Relaxed structures from a DFT study of Ba on Ga's site in GaAs (F-43m)

They can include metastable forms and reference structures, such as a clean host or a free molecule. Learned potentials proposed many of the starting structures, and made any amorphous part.

A periodic cell (As64BaGa63, charge +1), relaxed in r2SCAN:
128
Lattice="-11.336 0 11.336 0 11.336 11.336 -11.336 11.336 0" pbc="T T T"
Ga -5.599 5.595 0.024
Ga -8.509 5.747 2.818
Ga -5.702 2.879 2.855
Ga -2.99 0.208 2.984
Ga -11.384 8.462 2.994
As -7.086 7.132 4.249
As -4.263 4.281 4.259
As -9.92 9.966 4.25
As -12.744 12.825 4.298
Ga -8.493 2.901 5.635
Ga -0.027 5.593 5.594
Ga -5.696 0.036 5.69
Ga -2.859 2.879 5.697
Ga -11.323 5.629 5.722
Ga -5.671 5.705 5.666
Ga -14.167 8.499 5.695
Ga -8.515 8.529 5.671
Ga -11.353 11.35 5.681
As -7.085 4.292 7.081
As -9.924 7.102 7.088
As -4.253 7.133 7.081
As -12.762 9.932 7.094
As -7.093 9.938 7.088
As -15.602 12.77 7.093
As -9.925 12.77 7.084
As -12.767 15.618 7.108
Ga -8.397 0.286 8.393
Ga -5.637 2.905 8.49
Ga -14.168 5.665 8.51
Ga -8.512 5.689 8.508
Ga -2.82 5.751 8.504
Ga -16.965 8.483 8.511
Ga -11.342 8.512 8.507
Ga -5.675 8.53 8.51
Ga -14.178 11.354 8.501
Ga -8.509 11.354 8.504
Ga -11.344 14.183 8.501
Ga -11.391 2.838 8.558
As -9.921 4.263 9.918
As -12.756 7.091 9.919
As -7.091 7.103 9.92
As -15.58 9.928 9.915
As -9.922 9.932 9.918
As -4.255 9.967 9.916
As -12.755 12.764 9.916
As -7.09 12.77 9.92
As -15.556 15.642 9.913
As -9.922 15.603 9.917
As -12.71 18.532 9.94
As -18.368 12.857 9.953
Ga -14.118 2.814 11.304
Ga -5.725 5.63 11.319
Ga -11.341 5.669 11.337
Ga -19.627 8.431 11.277
Ga -14.167 8.507 11.336
Ga -8.511 8.512 11.337
Ga -11.339 11.346 11.334
Ga -16.988 11.352 11.321
Ga -5.686 11.351 11.348
Ga -14.164 14.193 11.323
Ga -8.507 14.183 11.339
Ga -11.33 17.034 11.325
Ba -11.28 21.567 11.275
Ga -8.56 2.84 11.388
Ga -3 8.461 11.38
As -18.417 9.965 12.749
As -21.333 12.717 12.671
As -15.582 12.778 12.742
As -4.304 12.825 12.739
As -12.747 15.615 12.742
As -9.943 18.527 12.709
As -12.758 4.254 12.754
As -15.584 7.09 12.751
As -9.924 7.093 12.752
As -12.755 9.931 12.751
As -7.098 9.932 12.758
As -9.922 12.765 12.751
As -18.444 15.575 12.759
As -7.113 15.618 12.762
As -15.674 18.337 12.773
As -13.286 20.988 13.282
Ga -11.307 2.813 14.113
Ga -19.88 11.437 14.129
Ga -14.17 5.675 14.166
Ga -8.515 5.666 14.162
Ga -16.996 8.524 14.156
Ga -11.341 8.507 14.163
Ga -5.7 8.499 14.16
Ga -14.165 11.359 14.16
Ga -8.505 11.354 14.172
Ga -17.015 14.168 14.169
Ga -11.328 14.194 14.16
Ga -14.181 16.985 14.18
As -12.754 7.09 15.58
As -15.578 9.937 15.575
As -9.919 9.929 15.574
As -18.412 12.74 15.585
As -12.747 12.778 15.576
As -7.097 12.77 15.596
As -21.254 15.551 15.55
As -15.593 15.573 15.589
As -9.917 15.639 15.556
As -18.422 18.407 15.577
As -15.643 21.235 15.638
As -12.775 18.34 15.67
Ga -14.159 8.524 16.993
Ga -8.515 8.483 16.959
Ga -17.003 11.333 16.999
Ga -11.326 11.352 16.982
Ga -19.835 14.158 16.984
Ga -14.172 14.168 17.011
Ga -17.004 16.996 17
As -21.231 18.297 18.299
As -12.752 9.966 18.414
As -15.589 12.741 18.408
As -9.958 12.854 18.364
As -18.409 15.56 18.405
As -12.762 15.574 18.44
As -15.582 18.407 18.418
As -18.437 21.212 18.432
Ga -11.278 8.431 19.619
Ga -16.989 14.159 19.831
Ga -19.82 16.967 19.816
Ga -14.134 11.438 19.876
As -20.615 20.907 20.611
As -18.306 18.298 21.229
As -12.678 12.718 21.331
As -15.556 15.551 21.251

A periodic cell (As27BaGa26, atomic moments summing to 0.6 μB), relaxed in r2SCAN:
54
Lattice="-8.502 0 8.502 0 8.502 8.502 -8.502 8.502 0" pbc="T T T"
Ga -0.231 2.808 2.849
Ga -2.935 5.664 2.834
Ga -5.561 8.536 3.044
As -4.352 4.249 4.251
As -7.138 7.102 4.251
As -10.065 9.873 4.275
Ga -0.204 5.548 5.579
Ga -2.975 2.809 5.678
Ga -5.716 5.704 5.69
Ga -8.563 8.517 5.668
Ga -5.691 11.32 5.682
Ga -2.738 8.536 5.811
As -7.14 4.267 7.082
As -9.977 7.084 7.086
As -4.263 7.101 7.099
As -12.896 9.879 7.109
As -7.132 9.912 7.089
As -10.037 12.716 7.096
Ga -5.646 2.987 8.532
Ga -8.557 5.67 8.51
Ga -2.815 5.743 8.537
Ga -11.394 8.505 8.497
Ga -5.707 8.494 8.506
Ga -2.803 11.232 8.473
Ga -8.565 11.328 8.485
Ga -5.627 14.01 8.463
Ba -15.99 8.421 8.741
As -10.021 4.267 9.906
As -12.846 7.093 9.901
As -7.131 7.073 9.924
As -9.979 9.917 9.921
As -4.297 9.915 9.915
As -12.695 12.828 9.923
As -7.165 12.763 9.907
As -9.948 15.659 9.899
As -15.084 10.584 10.613
Ga -5.719 5.639 11.333
Ga -2.895 8.444 11.284
Ga -8.559 8.484 11.326
Ga -5.747 11.327 11.313
Ga -8.615 14.214 11.31
Ga -11.349 11.36 11.366
As -10.004 7.087 12.738
As -7.17 9.924 12.745
As -15.653 12.676 12.722
As -12.762 15.561 12.704
As -9.909 12.754 12.775
As -12.634 9.922 12.894
Ga -5.698 8.461 14.039
Ga -8.6 11.297 14.23
Ga -11.363 14.151 14.157
As -15.318 15.062 15.083
As -12.692 12.658 15.592
As -9.792 9.842 15.737

A periodic cell (As27BaGa26, charge +1), relaxed in HSE06:
54
Lattice="-8.502 0 8.502 0 8.502 8.502 -8.502 8.502 0" pbc="T T T"
Ga -5.721 3.029 2.789
Ga -2.924 0.42 2.899
Ga -8.591 5.628 3.069
As -4.257 4.356 4.241
As -7.104 7.154 4.252
As -9.886 10.07 4.343
Ga -5.504 0.29 5.493
Ga -2.804 3.034 5.707
Ga -11.286 5.583 5.713
Ga -5.694 5.72 5.673
Ga -8.528 8.524 5.688
Ga -8.495 2.729 5.774
As -7.086 4.256 7.07
As -9.919 7.08 7.079
As -4.272 7.155 7.082
As -12.662 10.022 7.079
As -7.117 9.969 7.091
As -9.875 12.957 7.149
Ga -13.99 5.662 8.42
Ga -5.788 2.733 8.481
Ga -11.237 2.78 8.463
Ga -8.509 5.652 8.489
Ga -11.313 8.519 8.476
Ga -5.714 8.524 8.5
Ga -8.52 11.402 8.497
Ga -3.087 5.635 8.576
Ba -8.564 15.756 8.557
As -15.746 9.804 9.766
As -9.93 4.265 9.913
As -7.096 7.08 9.9
As -12.751 7.152 9.902
As -9.91 9.954 9.895
As -4.367 10.068 9.861
As -12.87 12.593 9.905
As -7.163 12.945 9.862
As -10.652 15.292 10.641
Ga -8.482 2.781 11.221
Ga -5.729 5.586 11.267
Ga -11.326 5.728 11.309
Ga -8.492 8.519 11.295
Ga -14.238 8.609 11.261
Ga -11.358 11.298 11.343
As -7.091 10.017 12.649
As -9.919 7.155 12.734
As -12.764 9.878 12.749
As -15.597 12.645 12.667
As -12.671 15.431 12.656
As -9.918 12.591 12.857
Ga -8.431 5.67 13.969
Ga -14.167 11.311 14.146
Ga -11.279 8.611 14.223
As -14.994 15.374 14.982
As -12.686 12.641 15.579
As -9.781 9.8 15.734

A periodic cell (As27BaGa26, net moment 1 μB), relaxed in HSE06:
54
Lattice="-8.502 0 8.502 0 8.502 8.502 -8.502 8.502 0" pbc="T T T"
Ga -5.682 2.951 2.823
Ga -2.895 0.22 2.897
Ga -8.532 5.619 3.003
As -7.091 7.156 4.244
As -4.252 4.342 4.253
As -9.895 10.028 4.287
Ga -5.618 0.224 5.624
Ga -2.822 2.956 5.684
Ga -11.338 5.694 5.669
Ga -5.687 5.732 5.679
Ga -8.52 8.543 5.676
Ga -8.536 2.803 5.764
As -7.089 4.287 7.086
As -9.921 7.116 7.085
As -4.252 7.155 7.084
As -12.718 10.031 7.117
As -7.09 9.963 7.088
As -9.888 12.872 7.118
Ga -11.237 2.796 8.474
Ga -5.759 2.816 8.538
Ga -13.995 5.608 8.477
Ga -3.001 5.629 8.527
Ga -8.503 5.698 8.503
Ga -11.329 8.541 8.488
Ga -5.68 8.542 8.516
Ga -8.504 11.379 8.502
Ba -8.46 15.88 8.497
As -15.709 9.864 9.793
As -9.918 4.286 9.918
As -7.082 7.115 9.923
As -12.761 7.153 9.915
As -9.915 9.961 9.916
As -4.289 10.024 9.896
As -12.843 12.693 9.931
As -7.115 12.867 9.89
As -10.497 15.202 10.497
Ga -8.472 2.806 11.243
Ga -11.326 5.73 11.321
Ga -5.666 5.699 11.341
Ga -8.488 8.54 11.327
Ga -14.223 8.632 11.283
Ga -11.347 11.354 11.346
As -7.112 10.024 12.719
As -15.579 12.685 12.657
As -9.921 7.154 12.755
As -12.751 9.924 12.754
As -12.755 15.657 12.762
As -9.93 12.684 12.851
Ga -8.481 5.62 13.997
Ga -11.284 8.629 14.224
Ga -14.16 11.352 14.158
As -14.975 15.16 14.974
As -12.65 12.674 15.579
As -9.789 9.847 15.716

A periodic cell (As27BaGa26, charge -1), relaxed in HSE06:
54
Lattice="-8.502 0 8.502 0 8.502 8.502 -8.502 8.502 0" pbc="T T T"
Ga -5.701 2.915 2.845
Ga -2.884 0.11 2.878
Ga -8.598 5.704 2.897
As -7.12 7.164 4.229
As -4.281 4.331 4.265
As -9.944 10.011 4.267
Ga -5.65 0.084 5.665
Ga -8.558 2.846 5.73
Ga -2.862 2.921 5.694
Ga -11.354 5.703 5.657
Ga -5.707 5.76 5.674
Ga -8.538 8.564 5.664
As -7.102 4.311 7.084
As -9.938 7.13 7.082
As -4.261 7.155 7.092
As -12.781 10.007 7.122
As -7.101 9.961 7.089
As -9.949 12.841 7.138
Ba -7.997 16.156 8.248
Ga -11.237 2.773 8.499
Ga -8.515 5.72 8.508
Ga -11.361 8.545 8.492
Ga -5.681 8.555 8.522
Ga -8.519 11.38 8.504
Ga -5.716 2.902 8.555
Ga -2.924 5.713 8.569
As -9.941 4.306 9.921
As -12.803 7.141 9.905
As -7.089 7.126 9.935
As -15.641 10.003 9.87
As -9.93 9.951 9.925
As -4.277 10.001 9.927
As -12.804 12.781 9.944
As -7.134 12.838 9.922
As -10.148 15.537 10.109
Ga -8.518 2.837 11.282
Ga -11.361 5.731 11.333
Ga -14.223 8.641 11.307
Ga -11.352 11.377 11.341
Ga -5.671 5.715 11.374
Ga -8.501 8.54 11.354
As -15.613 12.689 12.671
As -12.734 15.696 12.745
As -9.93 7.133 12.776
As -12.741 9.931 12.757
As -7.109 9.988 12.772
As -9.932 12.751 12.804
Ga -8.52 5.591 14.07
Ga -11.295 8.618 14.23
Ga -14.167 11.351 14.153
As -14.789 14.812 14.777
As -12.622 12.636 15.584
As -9.803 9.882 15.683
Ga -14.015 14.031 16.986

A periodic cell (As27BaGa26, charge +1), relaxed in DD-RSH-CAM:
54
Lattice="-8.502 0 8.502 0 8.502 8.502 -8.502 8.502 0" pbc="T T T"
Ga -5.727 3.038 2.784
Ga -2.928 0.43 2.902
Ga -8.592 5.629 3.072
As -4.257 4.354 4.241
As -7.1 7.158 4.246
As -9.883 10.075 4.349
Ga -5.496 0.301 5.485
Ga -2.798 3.044 5.713
Ga -11.289 5.583 5.711
Ga -5.694 5.723 5.673
Ga -8.526 8.523 5.687
Ga -8.495 2.716 5.785
As -7.084 4.255 7.068
As -9.92 7.079 7.078
As -4.267 7.16 7.078
As -12.656 10.027 7.081
As -7.118 9.97 7.091
As -9.871 12.971 7.155
Ga -13.988 5.663 8.42
Ga -5.799 2.721 8.48
Ga -11.226 2.769 8.463
Ga -8.509 5.65 8.489
Ga -11.313 8.518 8.478
Ga -5.714 8.523 8.498
Ga -8.52 11.405 8.497
Ga -3.09 5.637 8.578
Ba -8.564 15.74 8.557
As -15.775 9.778 9.738
As -9.932 4.264 9.915
As -7.095 7.079 9.9
As -12.756 7.156 9.906
As -9.91 9.955 9.895
As -4.374 10.075 9.857
As -12.876 12.586 9.902
As -7.169 12.959 9.857
As -10.652 15.296 10.642
Ga -8.482 2.77 11.21
Ga -5.727 5.587 11.269
Ga -11.326 5.73 11.31
Ga -8.493 8.518 11.295
Ga -14.248 8.619 11.251
Ga -11.359 11.298 11.345
As -7.093 10.021 12.643
As -9.924 7.159 12.739
As -12.764 9.872 12.749
As -15.6 12.638 12.663
As -12.671 15.44 12.655
As -9.915 12.583 12.864
Ga -8.431 5.672 13.968
Ga -14.166 11.31 14.144
Ga -11.269 8.621 14.234
As -14.991 15.382 14.98
As -12.682 12.634 15.582
As -9.754 9.773 15.763

A periodic cell (As27BaGa26, net moment 1 μB), relaxed in DD-RSH-CAM:
54
Lattice="-8.502 0 8.502 0 8.502 8.502 -8.502 8.502 0" pbc="T T T"
Ga -5.686 2.958 2.819
Ga -2.893 0.231 2.895
Ga -8.531 5.619 3.006
As -7.088 7.161 4.24
As -4.252 4.342 4.253
As -9.891 10.034 4.291
Ga -5.621 0.234 5.627
Ga -2.817 2.963 5.689
Ga -11.341 5.696 5.666
Ga -5.686 5.735 5.678
Ga -8.519 8.542 5.676
Ga -8.538 2.794 5.775
As -7.088 4.288 7.085
As -9.922 7.114 7.084
As -4.248 7.16 7.08
As -12.715 10.037 7.121
As -7.09 9.963 7.088
As -9.883 12.882 7.123
Ga -11.226 2.787 8.472
Ga -5.769 2.808 8.539
Ga -13.991 5.608 8.477
Ga -3.004 5.63 8.525
Ga -8.503 5.697 8.504
Ga -11.33 8.54 8.489
Ga -5.68 8.54 8.515
Ga -8.504 11.379 8.502
Ba -8.46 15.858 8.497
As -15.734 9.841 9.767
As -9.92 4.286 9.919
As -7.081 7.113 9.924
As -12.765 7.157 9.919
As -9.916 9.961 9.917
As -4.293 10.03 9.891
As -12.848 12.69 9.93
As -7.12 12.876 9.886
As -10.501 15.201 10.5
Ga -8.471 2.798 11.232
Ga -11.327 5.733 11.322
Ga -5.662 5.701 11.345
Ga -8.489 8.538 11.327
Ga -14.232 8.641 11.274
Ga -11.348 11.354 11.347
As -7.116 10.029 12.716
As -15.579 12.681 12.652
As -9.925 7.159 12.759
As -12.751 9.919 12.754
As -12.755 15.669 12.763
As -9.929 12.68 12.856
Ga -8.482 5.621 13.994
Ga -11.276 8.638 14.233
Ga -14.159 11.353 14.157
As -14.971 15.158 14.97
As -12.645 12.669 15.579
As -9.763 9.822 15.742

A periodic cell (As27BaGa26, charge -1), relaxed in DD-RSH-CAM:
54
Lattice="-8.502 0 8.502 0 8.502 8.502 -8.502 8.502 0" pbc="T T T"
Ga -5.704 2.917 2.844
Ga -2.883 0.132 2.875
Ga -8.601 5.711 2.894
As -7.119 7.165 4.226
As -4.282 4.333 4.264
As -9.939 10.016 4.275
Ga -5.647 0.09 5.66
Ga -8.564 2.839 5.742
Ga -2.861 2.925 5.695
Ga -5.706 5.762 5.673
Ga -8.537 8.56 5.666
As -7.1 4.311 7.08
As -9.941 7.127 7.083
As -4.259 7.157 7.09
As -12.78 10.012 7.127
As -7.101 9.964 7.088
As -9.949 12.848 7.142
Ba -8.008 16.115 8.267
Ga -11.226 2.765 8.502
Ga -8.513 5.718 8.506
Ga -11.359 8.547 8.494
Ga -5.682 8.552 8.52
Ga -8.521 11.379 8.505
Ga -5.723 2.898 8.558
Ga -2.925 5.717 8.57
As -15.669 9.985 9.848
As -9.946 4.315 9.922
As -12.812 7.148 9.905
As -7.089 7.123 9.937
As -9.934 9.957 9.93
As -4.284 10.008 9.918
As -12.806 12.78 9.944
As -7.139 12.846 9.922
As -10.149 15.555 10.106
Ga -8.526 2.834 11.275
Ga -11.366 5.738 11.336
Ga -14.233 8.649 11.302
Ga -11.355 11.383 11.346
Ga -5.667 5.716 11.378
Ga -8.502 8.541 11.352
As -15.609 12.683 12.663
As -12.725 15.699 12.737
As -9.932 7.14 12.78
As -12.739 9.926 12.757
As -7.117 9.994 12.772
As -9.927 12.75 12.806
Ga -8.52 5.589 14.066
Ga -11.288 8.624 14.242
Ga -14.166 11.351 14.15
Ga -11.357 14.206 14.153
As -14.762 14.792 14.753
As -12.61 12.627 15.576
As -9.775 9.855 15.717
Ga -14.006 14.021 16.986

A periodic cell (As27BaGa26, atomic moments summing to 0.6 μB), relaxed in r2SCAN:
54
Lattice="-8.502 0 8.502 0 8.502 8.502 -8.502 8.502 0" pbc="T T T"
Ga -5.673 2.937 2.831
Ga -2.9 0.219 2.903
Ga -8.535 5.618 3.002
As -4.253 4.342 4.252
As -7.102 7.152 4.254
As -9.895 10.027 4.282
Ga -5.609 0.224 5.617
Ga -2.83 2.946 5.674
Ga -11.335 5.69 5.667
Ga -5.684 5.735 5.678
Ga -8.526 8.548 5.679
Ga -8.53 2.814 5.76
As -7.085 4.294 7.084
As -9.921 7.114 7.085
As -4.259 7.153 7.095
As -12.722 10.031 7.116
As -7.086 9.968 7.084
As -9.901 12.86 7.108
Ga -11.243 2.809 8.479
Ga -5.755 2.824 8.531
Ga -13.996 5.604 8.474
Ga -3.001 5.629 8.531
Ga -8.503 5.695 8.502
Ga -11.326 8.548 8.482
Ga -5.684 8.546 8.521
Ga -8.505 11.377 8.5
Ba -8.471 15.882 8.509
As -15.699 9.886 9.806
As -9.92 4.293 9.92
As -12.751 7.149 9.904
As -7.084 7.112 9.923
As -9.92 9.969 9.921
As -4.282 10.02 9.895
As -12.844 12.689 9.93
As -7.105 12.849 9.902
As -10.506 15.203 10.506
Ga -8.478 2.818 11.249
Ga -11.327 5.732 11.323
Ga -5.663 5.696 11.338
Ga -8.483 8.547 11.323
Ga -14.223 8.617 11.283
Ga -11.355 11.355 11.354
As -9.907 7.151 12.748
As -7.112 10.022 12.727
As -15.573 12.684 12.655
As -12.753 9.913 12.752
As -9.928 12.682 12.848
As -12.753 15.651 12.762
Ga -8.475 5.616 13.998
Ga -11.287 8.616 14.221
Ga -14.153 11.353 14.151
As -14.967 15.162 14.967
As -12.65 12.674 15.576
As -9.802 9.868 15.706
